Relaxed structures: Hg2NF

In Hg2NF, every N atom was replaced by P or As. Each began in the structure of Hg2NF, and the atoms and the lattice relaxed within its symmetry.

Hg2AsF (R3m), unstable to distortion according to a learned potential, relaxed in PBE (VASP):
{"group": "R3m", "cell": {"a": 4.469, "c": 18.584}, "sites": [["As", "3a", 0, 0, 0.3622], ["F", "3a", 0, 0, 0.8758], ["Hg", "3a", 0, 0, 0.0116], ["Hg", "3a", 0, 0, 0.5005]]}
